Crystal record: Ti3MoRu3Co (P4mm)

Ti3MoRu3Co was derived from Ti3TaRu3Co (P4mm; itself made from TiRu by substitution) by replacing Ta by Mo.

Structure relaxed by PBEsol in the program VASP. Also run on that structure: the hybrid HSE06 (our DFT code).

Computing times, on virtual CPUs of a shared AMD EPYC server
Method | k-points | One run
PBEsol (VASP) | 13×13×3 | not given
r2SCAN (our DFT code) | 13×13×3 | 85 s on 1 CPU
HSE06 (our DFT code) | 11×11×3 | 78 s on 12 CPUs
One run is the wall time to compute the 8-atom cell from scratch, at fixed geometry with those k-points, plus any analysis of its bands, orbitals and charges, which differs between methods.

A machine-learned potential finds that this structure, once disturbed, distorts and gains at least 6 meV per atom. The anisotropy is the energy with the spins across an axis, as a mean over such directions, less that with them along it. Here that axis is the crystal's main axis of symmetry. It is the spin-orbit part alone, with no dipolar or shape energy, for a perfectly ordered crystal at 0 K, from the magnetic force theorem on a finer k-mesh than the one listed (in the first method, 21×21×5). In tests on 17 metals, PBEsol gave the measured sign for 16, but came within a factor of two for only 10. HSE06 tends to make a metal's bands too wide and its moments too large, so a GGA is often nearer to measurement. Bulk Ti3MoRu3Co was computed with parallel spins. At its relaxed geometry under PBEsol, one antiparallel start ends within 15 meV per magnetic atom, so the true order is left open.

The crystal is tetragonal (P4mm). Its primitive cell in POSCAR format:
Ti3MoRu3Co
1.0
3.0075 0 0
0 3.0075 0
0 0 12.2365
Ti Co Ru Mo
3 1 3 1
Direct
0 0 0.0023
0 0 0.5036
0 0 0.2529
0.5 0.5 0.6155
0.5 0.5 0.8781
0.5 0.5 0.3775
0.5 0.5 0.126
0 0 0.7442

At 0 K, PBEsol in our DFT code finds no imaginary vibration at the zone centre, though the machine-learned potential MACE-MPA-0 finds it unstable, with imaginary vibration in a supercell of 32 atoms (down to 49i cm⁻¹).

Property | Method and value
Formation energy (eV/atom) | PBEsol gives −0.452
Spin moment per atom (μB) | PBEsol gives 0.18, HSE06 gives 0.29
Volume per atom (Å³) | PBEsol gives 13.83
Magnetocrystalline anisotropy (positive for an easy axis), in meV/atom | PBEsol gives −0.008

It has no band gap in PBEsol, and the states at the Fermi level are mainly Co d, Mo d and Ti d. It has none in HSE06 either.